Relaxed structures: RhCoAl2

One point defect at a time was put into RhCoAl2: Al vacancy; Co vacancy; Rh-on-Co antisite. The perfect cell has 32 atoms. Its lattice was held, and the atoms relaxed.

A neutral Rh-on-Co antisite in RhCoAl2 (P4/mmm), 32-atom cell, spin-polarized, relaxed in PBE (VASP):
{"group": "I4/mmm", "cell": {"a": 8.318, "c": 11.652}, "sites": [["Al", "16n", 0, 0.2494, 0.3821], ["Al", "16n", 0, 0.2543, 0.1203], ["Co", "2b", 0, 0, 0.5], ["Co", "4c", 0, 0.5, 0], ["Co", "8h", 0.2498, 0.2498, 0.5], ["Rh", "2a", 0, 0, 0], ["Rh", "4d", 0, 0.5, 0.25], ["Rh", "4e", 0, 0, 0.2513], ["Rh", "8f", 0.25, 0.25, 0.25]]}
